Relaxed structures: TiNbAlN

Films of TiNbAlN with (11-20) faces were cut to different thicknesses. Each has the bulk's composition, and bare surfaces. Indices refer to the conventional cell of the ordered crystal (P-6m2). The in-plane lattice was held at the bulk's, and all atoms relaxed.

TiNbAlN (P-6m2), relaxed in PBEsol:
{"group": "P-6m2", "cell": {"a": 2.996, "c": 13.769}, "sites": [["Al", "1a", 0, 0, 0], ["Al", "1d", "1/3", "2/3", 0.5], ["N", "2i", "2/3", "1/3", 0.2589], ["Nb", "2h", "1/3", "2/3", 0.164], ["Ti", "2g", 0, 0, 0.339]]}

TiNbAlN (P-6m2), relaxed in r2SCAN+SOC:
{"group": "P-6m2", "cell": {"a": 3.002, "c": 13.909}, "sites": [["Al", "1a", 0, 0, 0], ["Al", "1d", "1/3", "2/3", 0.5], ["N", "2i", "2/3", "1/3", 0.2595], ["Nb", "2h", "1/3", "2/3", 0.163], ["Ti", "2g", 0, 0, 0.3399]]}

The (11-20) surface of TiNbAlN (P-6m2), 4.5 Å film, relaxed in r2SCAN:
24
Lattice="13.9087 0 0 0 5.1988 0 0 0 15.9962" pbc="T T F"
Ti 4.573 2.687 6.525
Ti 9.335 2.687 6.525
N 3.576 4.337 6.537
N 10.333 4.337 6.537
Nb 2.375 0.758 6.609
Nb 11.534 0.758 6.609
Al 6.954 1.064 6.605
Al 0 2.454 6.596
Ti 4.73 0.014 7.998
Ti 9.179 0.014 7.998
N 3.619 1.749 7.998
N 10.289 1.749 7.998
Nb 2.266 3.431 7.998
Nb 11.643 3.431 7.998
Al 6.954 3.533 7.998
Al 0 5.103 7.998
Nb 2.375 0.758 9.387
Nb 11.534 0.758 9.387
Al 6.954 1.064 9.392
Al 0 2.454 9.401
Ti 4.573 2.687 9.471
Ti 9.335 2.687 9.471
N 3.576 4.337 9.459
N 10.333 4.337 9.459

The (11-20) surface of TiNbAlN (P-6m2), 4.5 Å film, relaxed in PBEsol:
24
Lattice="13.769 0 0 0 5.1891 0 0 0 15.9962" pbc="T T F"
N 3.533 4.325 6.536
N 10.236 4.325 6.536
Nb 2.344 0.751 6.612
Nb 11.425 0.751 6.612
Al 6.884 1.043 6.606
Al 0 2.471 6.591
Ti 4.537 2.685 6.557
Ti 9.232 2.685 6.557
Ti 4.669 0.018 7.998
Ti 9.1 0.018 7.998
N 3.545 1.736 7.998
N 10.224 1.736 7.998
Nb 2.248 3.428 7.998
Nb 11.521 3.428 7.998
Al 6.884 3.535 7.998
Al 0 5.108 7.998
Nb 2.344 0.751 9.384
Nb 11.425 0.751 9.384
Al 6.884 1.043 9.39
Al 0 2.471 9.405
Ti 4.537 2.685 9.439
Ti 9.232 2.685 9.439
N 3.533 4.325 9.461
N 10.236 4.325 9.461

The (11-20) surface of TiNbAlN (P-6m2), 4.5 Å film, relaxed in r2SCAN+SOC:
24
Lattice="13.9091 0 0 0 5.1988 0 0 0 15.9962" pbc="T T F"
Ti 4.573 2.687 6.525
Ti 9.336 2.687 6.525
N 3.576 4.337 6.537
N 10.333 4.337 6.537
Nb 2.374 0.758 6.609
Nb 11.535 0.758 6.609
Al 6.955 1.064 6.605
Al 0 2.455 6.596
Ti 4.729 0.014 7.998
Ti 9.18 0.014 7.998
N 3.619 1.748 7.998
N 10.29 1.748 7.998
Nb 2.266 3.431 7.998
Nb 11.643 3.431 7.998
Al 6.955 3.534 7.998
Al 0 5.103 7.998
Nb 2.374 0.758 9.387
Nb 11.535 0.758 9.387
Al 6.955 1.064 9.391
Al 0 2.455 9.4
Ti 4.573 2.687 9.471
Ti 9.336 2.687 9.471
N 3.576 4.337 9.459
N 10.333 4.337 9.459

The (11-20) surface of TiNbAlN (P-6m2), 6.0 Å film, relaxed in r2SCAN:
32
Lattice="13.9087 0 0 0 5.1988 0 0 0 17.4944" pbc="T T F"
Ti 4.573 2.685 6.516
Ti 9.336 2.685 6.516
Nb 2.349 0.765 6.573
Nb 11.56 0.765 6.573
N 3.575 4.329 6.558
N 10.334 4.329 6.558
Al 0 2.446 6.693
Al 6.954 1.092 6.794
Al 6.954 3.576 7.879
Al 0 5.11 7.871
Ti 4.692 0.017 7.98
Ti 9.217 0.017 7.98
N 3.596 1.735 7.979
N 10.312 1.735 7.979
Nb 2.272 3.42 7.989
Nb 11.637 3.42 7.989
Nb 2.272 0.82 9.506
Nb 11.637 0.82 9.506
Ti 4.692 2.617 9.514
Ti 9.217 2.617 9.514
N 3.596 4.335 9.516
N 10.312 4.335 9.516
Al 6.954 0.976 9.616
Al 0 2.511 9.623
Al 6.954 3.691 10.7
Al 0 5.046 10.802
N 3.575 1.729 10.937
N 10.334 1.729 10.937
Nb 2.349 3.364 10.922
Nb 11.56 3.364 10.922
Ti 4.573 0.086 10.979
Ti 9.336 0.086 10.979

The (11-20) surface of TiNbAlN (P-6m2), 6.0 Å film, relaxed in PBEsol:
32
Lattice="13.769 0 0 0 5.1891 0 0 0 17.4944" pbc="T T F"
Ti 4.544 2.693 6.542
Ti 9.225 2.693 6.542
Nb 2.319 0.755 6.588
Nb 11.45 0.755 6.588
Al 0 2.463 6.648
N 3.534 4.323 6.555
N 10.235 4.323 6.555
Al 6.884 1.068 6.78
Al 6.884 3.563 7.884
Al 0 5.117 7.887
Ti 4.634 0.019 7.999
Ti 9.135 0.019 7.999
N 3.54 1.722 7.977
N 10.229 1.722 7.977
Nb 2.254 3.41 7.985
Nb 11.515 3.41 7.985
Nb 2.254 0.816 9.51
Nb 11.515 0.816 9.51
Ti 4.634 2.613 9.495
Ti 9.135 2.613 9.495
N 3.54 4.317 9.517
N 10.229 4.317 9.517
Al 6.884 0.968 9.61
Al 0 2.522 9.607
Al 6.884 3.662 10.714
Al 0 5.057 10.846
N 3.534 1.728 10.939
N 10.235 1.728 10.939
Nb 2.319 3.35 10.907
Nb 11.45 3.35 10.907
Ti 4.544 0.098 10.952
Ti 9.225 0.098 10.952

The (11-20) surface of TiNbAlN (P-6m2), 6.0 Å film, relaxed in r2SCAN+SOC:
32
Lattice="13.9091 0 0 0 5.1988 0 0 0 17.4944" pbc="T T F"
Ti 4.574 2.686 6.516
Ti 9.335 2.686 6.516
Nb 2.349 0.765 6.573
Nb 11.56 0.765 6.573
N 3.575 4.329 6.558
N 10.334 4.329 6.558
Al 0 2.446 6.694
Al 6.955 1.092 6.794
Al 6.955 3.576 7.879
Al 0 5.108 7.872
Ti 4.692 0.017 7.981
Ti 9.217 0.017 7.981
N 3.597 1.735 7.978
N 10.312 1.735 7.978
Nb 2.273 3.419 7.989
Nb 11.636 3.419 7.989
Nb 2.273 0.82 9.506
Nb 11.636 0.82 9.506
Ti 4.692 2.617 9.513
Ti 9.217 2.617 9.513
N 3.597 4.335 9.516
N 10.312 4.335 9.516
Al 6.955 0.976 9.615
Al 0 2.509 9.623
Al 6.955 3.692 10.7
Al 0 5.045 10.801
N 3.575 1.73 10.936
N 10.334 1.73 10.936
Nb 2.349 3.364 10.921
Nb 11.56 3.364 10.921
Ti 4.574 0.086 10.979
Ti 9.335 0.086 10.979

The (11-20) surface of TiNbAlN (P-6m2), 7.5 Å film, relaxed in r2SCAN:
40
Lattice="13.9087 0 0 0 5.1988 0 0 0 18.9925" pbc="T T F"
Ti 4.583 2.7 6.514
Ti 9.326 2.7 6.514
N 3.569 4.335 6.534
N 10.34 4.335 6.534
Nb 2.303 0.767 6.598
Nb 11.605 0.767 6.598
Al 0 2.506 6.622
Al 6.954 1.069 6.755
Ti 4.681 0.018 7.949
Ti 9.227 0.018 7.949
N 3.591 1.735 7.979
N 10.318 1.735 7.979
Nb 2.266 3.418 7.969
Nb 11.642 3.418 7.969
Al 6.954 3.57 7.962
Al 0 5.14 7.975
Nb 2.29 0.834 9.496
Al 6.954 0.799 9.496
Nb 11.619 0.834 9.496
Al 0 2.551 9.496
Ti 4.73 2.604 9.496
Ti 9.179 2.604 9.496
N 3.619 4.314 9.496
N 10.29 4.314 9.496
Ti 4.681 0.018 11.043
Ti 9.227 0.018 11.043
N 3.591 1.735 11.014
N 10.318 1.735 11.014
Nb 2.266 3.418 11.023
Nb 11.642 3.418 11.023
Al 6.954 3.57 11.03
Al 0 5.14 11.018
Al 6.954 1.069 12.238
Nb 2.303 0.767 12.395
Nb 11.605 0.767 12.395
Al 0 2.506 12.37
Ti 4.583 2.7 12.479
Ti 9.326 2.7 12.479
N 3.569 4.335 12.458
N 10.34 4.335 12.458

The (11-20) surface of TiNbAlN (P-6m2), 7.5 Å film, relaxed in PBEsol:
40
Lattice="13.769 0 0 0 5.1891 0 0 0 18.9925" pbc="T T F"
N 3.531 4.331 6.528
N 10.238 4.331 6.528
Nb 2.274 0.749 6.611
Nb 11.495 0.749 6.611
Al 0 2.52 6.604
Ti 4.566 2.714 6.551
Ti 9.203 2.714 6.551
Al 6.884 1.032 6.735
Ti 4.626 0.018 7.965
Ti 9.143 0.018 7.965
N 3.537 1.726 7.968
N 10.232 1.726 7.968
Nb 2.258 3.418 7.973
Nb 11.511 3.418 7.973
Al 6.884 3.548 7.973
Al 0 5.137 7.972
Nb 2.275 0.835 9.496
Al 6.884 0.824 9.496
Nb 11.494 0.835 9.496
Al 0 2.549 9.496
Ti 4.655 2.592 9.496
Ti 9.114 2.592 9.496
N 3.567 4.304 9.496
N 10.202 4.304 9.496
Ti 4.626 0.018 11.027
Ti 9.143 0.018 11.027
N 3.537 1.726 11.025
N 10.232 1.726 11.025
Nb 2.258 3.418 11.019
Nb 11.511 3.418 11.019
Al 6.884 3.548 11.02
Al 0 5.137 11.02
Al 6.884 1.032 12.258
Nb 2.274 0.749 12.381
Nb 11.495 0.749 12.381
Al 0 2.52 12.388
Ti 4.566 2.714 12.442
Ti 9.203 2.714 12.442
N 3.531 4.331 12.465
N 10.238 4.331 12.465

The (11-20) surface of TiNbAlN (P-6m2), 7.5 Å film, relaxed in r2SCAN+SOC:
40
Lattice="13.9091 0 0 0 5.1988 0 0 0 18.9925" pbc="T T F"
Ti 4.58 2.698 6.512
Ti 9.329 2.698 6.512
N 3.568 4.335 6.535
N 10.341 4.335 6.535
Nb 2.305 0.769 6.597
Nb 11.604 0.769 6.597
Al 0 2.505 6.623
Al 6.955 1.073 6.755
Ti 4.681 0.018 7.948
Ti 9.228 0.018 7.948
N 3.593 1.735 7.981
N 10.316 1.735 7.981
Nb 2.268 3.417 7.971
Nb 11.641 3.417 7.971
Al 6.955 3.571 7.956
Al 0 5.139 7.977
Nb 2.291 0.834 9.496
Al 6.955 0.793 9.496
Nb 11.618 0.834 9.496
Al 0 2.55 9.496
Ti 4.734 2.604 9.496
Ti 9.176 2.604 9.496
N 3.62 4.314 9.496
N 10.289 4.314 9.496
Ti 4.681 0.018 11.044
Ti 9.228 0.018 11.044
N 3.593 1.735 11.012
N 10.316 1.735 11.012
Nb 2.268 3.417 11.021
Nb 11.641 3.417 11.021
Al 6.955 3.571 11.037
Al 0 5.139 11.016
Al 6.955 1.073 12.237
Nb 2.305 0.769 12.395
Nb 11.604 0.769 12.395
Al 0 2.505 12.369
Ti 4.58 2.698 12.481
Ti 9.329 2.698 12.481
N 3.568 4.335 12.458
N 10.341 4.335 12.458
